Relaxed structures: TaMoS4

Biaxial strain was applied to TaMoS4 in the (001) plane. Positive strain is tensile. Indices refer to the conventional cell of the ordered crystal (Pm). On the hexagonal axes of the simpler crystal in which Mo and Ta aren't told apart, (001) is of the type {0001}. The atoms and the rest of the lattice relaxed, so that the only stress is the imposed one.

TaMoS4 (Pm), -2.4% biaxial strain in the (001) plane, relaxed in PBE+D3(BJ) (GPAW):
{"group": "Pm", "cell": {"a": 5.479, "b": 3.157, "c": 6.198, "beta": 107.35}, "sites": [["Mo", "1b", 0.4995, 0.5, 0.0006], ["S", "1a", 0.5731, 0, 0.7346], ["S", "1a", 0.7523, 0, 0.2666], ["S", "1b", 0.0795, 0.5, 0.7306], ["S", "1b", 0.2618, 0.5, 0.2703], ["Ta", "1a", 0.0017, 0, 0.0013]]}

TaMoS4 (Pm), -1.2% biaxial strain in the (001) plane, relaxed in PBE+D3(BJ) (GPAW):
{"group": "Pm", "cell": {"a": 5.547, "b": 3.196, "c": 6.182, "beta": 107.61}, "sites": [["Mo", "1b", 0.4992, 0.5, 0.0007], ["S", "1a", 0.5736, 0, 0.7362], ["S", "1a", 0.7516, 0, 0.265], ["S", "1b", 0.08, 0.5, 0.7319], ["S", "1b", 0.2613, 0.5, 0.2689], ["Ta", "1a", 0.0022, 0, 0.0013]]}

TaMoS4 (Pm), +1.2% biaxial strain in the (001) plane, relaxed in PBE+D3(BJ) (GPAW):
{"group": "Pm", "cell": {"a": 5.681, "b": 3.273, "c": 6.146, "beta": 108.08}, "sites": [["Mo", "1b", 0.4986, 0.5, 0.0009], ["S", "1a", 0.5749, 0, 0.7392], ["S", "1a", 0.7502, 0, 0.2619], ["S", "1b", 0.0812, 0.5, 0.7341], ["S", "1b", 0.2601, 0.5, 0.2666], ["Ta", "1a", 0.003, 0, 0.0013]]}

TaMoS4 (Pm), +2.4% biaxial strain in the (001) plane, relaxed in PBE+D3(BJ) (GPAW):
{"group": "Pm", "cell": {"a": 5.749, "b": 3.312, "c": 6.125, "beta": 108.3}, "sites": [["Mo", "1b", 0.4985, 0.5, 0.001], ["S", "1a", 0.5756, 0, 0.7404], ["S", "1a", 0.7495, 0, 0.2607], ["S", "1b", 0.0819, 0.5, 0.7351], ["S", "1b", 0.2594, 0.5, 0.2655], ["Ta", "1a", 0.0031, 0, 0.0013]]}

TaMoS4 (Pm), +2.4% biaxial strain in the (001) plane, other dimensions held, relaxed in PBE+D3(BJ) (GPAW):
{"group": "Pm", "cell": {"a": 5.749, "b": 3.312, "c": 6.178, "beta": 108.24}, "sites": [["Mo", "1b", 0.4985, 0.5, 0.0009], ["S", "1a", 0.5758, 0, 0.7424], ["S", "1a", 0.7493, 0, 0.2587], ["S", "1b", 0.0821, 0.5, 0.7372], ["S", "1b", 0.2591, 0.5, 0.2635], ["Ta", "1a", 0.0032, 0, 0.0013]]}
